Relaxed structures: In6Ga2Te7S

Hydrostatic pressure was applied to In6Ga2Te7S. The atoms and the lattice relaxed at each pressure.

In6Ga2Te7S (Amm2), relaxed in LDA (VASP):
{"group": "Amm2", "cell": {"a": 6.737, "b": 11.466, "c": 11.503}, "sites": [["Ga", "4c", 0.2483, 0, 0.5], ["In", "4c", 0.2565, 0, 0.9924], ["In", "8f", 0.2562, 0.2456, 0.7489], ["S", "2b", 0.5, 0, 0.8294], ["Te", "2a", 0, 0, 0.3226], ["Te", "2a", 0, 0, 0.6793], ["Te", "2b", 0.5, 0, 0.191], ["Te", "4d", 0, 0.1921, 0.9978], ["Te", "4e", 0.5, 0.1766, 0.5008]]}

In6Ga2Te7S (Amm2), relaxed in TPSS (VASP):
{"group": "Amm2", "cell": {"a": 6.91, "b": 11.782, "c": 11.877}, "sites": [["Ga", "4c", 0.248, 0, 0.4981], ["In", "4c", 0.2566, 0, 0.9944], ["In", "8f", 0.2562, 0.245, 0.7495], ["S", "2b", 0.5, 0, 0.8356], ["Te", "2a", 0, 0, 0.3255], ["Te", "2a", 0, 0, 0.6726], ["Te", "2b", 0.5, 0, 0.1882], ["Te", "4d", 0, 0.1885, 0.9981], ["Te", "4e", 0.5, 0.1727, 0.4995]]}

In6Ga2Te7S (Amm2), at 1 GPa, relaxed in r2SCAN (VASP):
{"group": "Amm2", "cell": {"a": 6.871, "b": 11.829, "c": 11.858}, "sites": [["Ga", "4c", 0.2485, 0, 0.5005], ["In", "4c", 0.2568, 0, 0.9931], ["In", "8f", 0.2573, 0.246, 0.7483], ["S", "2b", 0.5, 0, 0.8369], ["Te", "2a", 0, 0, 0.33], ["Te", "2a", 0, 0, 0.6727], ["Te", "2b", 0.5, 0, 0.1846], ["Te", "4d", 0, 0.185, 0.9967], ["Te", "4e", 0.5, 0.1697, 0.5009]]}

In6Ga2Te7S (Amm2), at 1 GPa, relaxed in PBE (Quantum ESPRESSO):
{"group": "Amm2", "cell": {"a": 6.899, "b": 11.824, "c": 11.876}, "sites": [["Ga", "4c", 0.2487, 0, 0.4996], ["In", "4c", 0.2567, 0, 0.9939], ["In", "8f", 0.2554, 0.2459, 0.7485], ["S", "2b", 0.5, 0, 0.8357], ["Te", "2a", 0, 0, 0.3264], ["Te", "2a", 0, 0, 0.6742], ["Te", "2b", 0.5, 0, 0.1881], ["Te", "4d", 0, 0.188, 0.9971], ["Te", "4e", 0.5, 0.1729, 0.5002]]}

In6Ga2Te7S (Amm2), at 1 GPa, relaxed in LDA (VASP):
{"group": "Amm2", "cell": {"a": 6.706, "b": 11.326, "c": 11.36}, "sites": [["Ga", "4c", 0.2479, 0, 0.4999], ["In", "4c", 0.2565, 0, 0.9917], ["In", "8f", 0.2566, 0.2455, 0.7494], ["S", "2b", 0.5, 0, 0.8262], ["Te", "2a", 0, 0, 0.32], ["Te", "2a", 0, 0, 0.6817], ["Te", "2b", 0.5, 0, 0.1927], ["Te", "4d", 0, 0.1944, 0.9986], ["Te", "4e", 0.5, 0.1785, 0.5009]]}

In6Ga2Te7S (Amm2), at 1 GPa, relaxed in TPSS (VASP):
{"group": "Amm2", "cell": {"a": 6.864, "b": 11.578, "c": 11.64}, "sites": [["Ga", "4c", 0.2476, 0, 0.4981], ["In", "4c", 0.2566, 0, 0.9929], ["In", "8f", 0.2561, 0.2449, 0.75], ["S", "2b", 0.5, 0, 0.8296], ["Te", "2a", 0, 0, 0.3215], ["Te", "2a", 0, 0, 0.6771], ["Te", "2b", 0.5, 0, 0.1908], ["Te", "4d", 0, 0.192, 0.999], ["Te", "4e", 0.5, 0.1759, 0.5005]]}

In6Ga2Te7S (Amm2), at 2 GPa, relaxed in r2SCAN (VASP):
{"group": "Amm2", "cell": {"a": 6.824, "b": 11.675, "c": 11.694}, "sites": [["Ga", "4c", 0.248, 0, 0.5007], ["In", "4c", 0.2567, 0, 0.9923], ["In", "8f", 0.2572, 0.246, 0.7487], ["S", "2b", 0.5, 0, 0.8333], ["Te", "2a", 0, 0, 0.3275], ["Te", "2a", 0, 0, 0.6755], ["Te", "2b", 0.5, 0, 0.1864], ["Te", "4d", 0, 0.1874, 0.9972], ["Te", "4e", 0.5, 0.1719, 0.501]]}

In6Ga2Te7S (Amm2), at 2 GPa, relaxed in PBE (Quantum ESPRESSO):
{"group": "Amm2", "cell": {"a": 6.851, "b": 11.637, "c": 11.671}, "sites": [["Ga", "4c", 0.2485, 0, 0.4995], ["In", "4c", 0.2566, 0, 0.9928], ["In", "8f", 0.2554, 0.2457, 0.749], ["S", "2b", 0.5, 0, 0.8308], ["Te", "2a", 0, 0, 0.3228], ["Te", "2a", 0, 0, 0.6779], ["Te", "2b", 0.5, 0, 0.1905], ["Te", "4d", 0, 0.1911, 0.9978], ["Te", "4e", 0.5, 0.1759, 0.5007]]}

In6Ga2Te7S (Amm2), at 2 GPa, relaxed in LDA (VASP):
{"group": "Amm2", "cell": {"a": 6.684, "b": 11.199, "c": 11.231}, "sites": [["Ga", "4c", 0.2473, 0, 0.4995], ["In", "4c", 0.2562, 0, 0.9911], ["In", "8f", 0.257, 0.245, 0.7498], ["S", "2b", 0.5, 0, 0.8233], ["Te", "2a", 0, 0, 0.3172], ["Te", "2a", 0, 0, 0.6839], ["Te", "2b", 0.5, 0, 0.1942], ["Te", "4d", 0, 0.1967, 0.9995], ["Te", "4e", 0.5, 0.1801, 0.5011]]}

In6Ga2Te7S (Amm2), at 2 GPa, relaxed in TPSS (VASP):
{"group": "Amm2", "cell": {"a": 6.837, "b": 11.419, "c": 11.476}, "sites": [["Ga", "4c", 0.2468, 0, 0.4969], ["In", "4c", 0.2562, 0, 0.9923], ["In", "8f", 0.2568, 0.2441, 0.7508], ["S", "2b", 0.5, 0, 0.8262], ["Te", "2a", 0, 0, 0.3175], ["Te", "2a", 0, 0, 0.6795], ["Te", "2b", 0.5, 0, 0.1928], ["Te", "4d", 0, 0.1949, 0.0003], ["Te", "4e", 0.5, 0.1779, 0.501]]}

In6Ga2Te7S (Amm2), at 3 GPa, relaxed in r2SCAN (VASP):
{"group": "Amm2", "cell": {"a": 6.785, "b": 11.523, "c": 11.52}, "sites": [["Ga", "4c", 0.248, 0, 0.5009], ["In", "4c", 0.2568, 0, 0.9913], ["In", "8f", 0.2566, 0.2463, 0.749], ["S", "2b", 0.5, 0, 0.8291], ["Te", "2a", 0, 0, 0.3247], ["Te", "2a", 0, 0, 0.6788], ["Te", "2b", 0.5, 0, 0.1885], ["Te", "4d", 0, 0.1899, 0.9978], ["Te", "4e", 0.5, 0.1745, 0.5014]]}

In6Ga2Te7S (Amm2), at 3 GPa, relaxed in PBE (Quantum ESPRESSO):
{"group": "Amm2", "cell": {"a": 6.821, "b": 11.486, "c": 11.518}, "sites": [["Ga", "4c", 0.2479, 0, 0.4995], ["In", "4c", 0.2564, 0, 0.9922], ["In", "8f", 0.256, 0.2454, 0.7493], ["S", "2b", 0.5, 0, 0.8275], ["Te", "2a", 0, 0, 0.3201], ["Te", "2a", 0, 0, 0.6807], ["Te", "2b", 0.5, 0, 0.1923], ["Te", "4d", 0, 0.1937, 0.9986], ["Te", "4e", 0.5, 0.1779, 0.5008]]}

In6Ga2Te7S (Amm2), at 3 GPa, relaxed in LDA (VASP):
{"group": "Amm2", "cell": {"a": 6.657, "b": 11.098, "c": 11.128}, "sites": [["Ga", "4c", 0.247, 0, 0.4993], ["In", "4c", 0.2561, 0, 0.9906], ["In", "8f", 0.2571, 0.2449, 0.7501], ["S", "2b", 0.5, 0, 0.8209], ["Te", "2a", 0, 0, 0.3153], ["Te", "2a", 0, 0, 0.6856], ["Te", "2b", 0.5, 0, 0.1955], ["Te", "4d", 0, 0.1985, 0.0001], ["Te", "4e", 0.5, 0.1815, 0.5012]]}

In6Ga2Te7S (Amm2), at 3 GPa, relaxed in TPSS (VASP):
{"group": "Amm2", "cell": {"a": 6.801, "b": 11.301, "c": 11.355}, "sites": [["Ga", "4c", 0.2467, 0, 0.497], ["In", "4c", 0.2561, 0, 0.9915], ["In", "8f", 0.2569, 0.2441, 0.751], ["S", "2b", 0.5, 0, 0.8232], ["Te", "2a", 0, 0, 0.3156], ["Te", "2a", 0, 0, 0.6817], ["Te", "2b", 0.5, 0, 0.194], ["Te", "4d", 0, 0.1969, 0.0008], ["Te", "4e", 0.5, 0.1796, 0.5013]]}
